Relaxed structures: Ti3Mo3Co7

The amount of Fe in Ti3Mo3Co7 was varied, by putting it in place of one Co atom (next to 6 Co) in cells of 52 and 13 atoms. In each cell the atoms and the lattice relaxed.

Ti3Mo3Co7 (R3m), relaxed in PBEsol:
{"group": "R3m", "cell": {"a": 4.684, "c": 25.219}, "sites": [["Co", "3a", 0, 0, 0.9999], ["Co", "9b", 0.0001, 0.5001, 0.5906], ["Co", "9b", 0.0003, 0.5001, 0.4096], ["Mo", "3a", 0, 0, 0.1642], ["Mo", "3a", 0, 0, 0.3467], ["Mo", "3a", 0, 0, 0.8345], ["Ti", "3a", 0, 0, 0.4493], ["Ti", "3a", 0, 0, 0.5504], ["Ti", "3a", 0, 0, 0.6545]]}

Fe substituting for Co (next to 6 Co) in Ti3Mo3Co7 (R3m), 14.3% Fe, spin-polarized, relaxed in PBEsol:
13
Lattice="2.3459 4.0632 0 -2.3459 4.0632 0 0 -2.7088 8.3933" pbc="T T T"
Fe 0 0 0.008
Ti 0 2.709 0.321
Co -1.168 4.743 1.906
Co 1.168 4.743 1.906
Co 0 6.767 1.906
Ti 0 2.709 2.932
Mo 0 0 4.168
Mo 0 5.418 4.256
Ti 0 2.709 5.47
Co 0 -1.349 6.481
Co -1.168 0.674 6.481
Co 1.168 0.674 6.481
Mo 0 2.709 8.045

Fe substituting for Co (next to 6 Co) in Ti3Mo3Co7 (R3m), 14.3% Fe, spin-polarized, relaxed in r2SCAN (doubtful):
13
Lattice="2.3814 4.1247 0 -2.3814 4.1247 0 0 -2.7498 8.6102" pbc="T T T"
Fe 0 0 0.001
Ti 0 2.75 0.313
Co -1.177 4.82 1.973
Co 1.177 4.82 1.973
Co 0 6.858 1.973
Ti 0 2.75 3.032
Mo 0 0 4.343
Mo 0 5.5 4.273
Ti 0 2.75 5.631
Co 0 -1.361 6.631
Co -1.179 0.681 6.631
Co 1.179 0.681 6.631
Mo 0 2.75 8.257
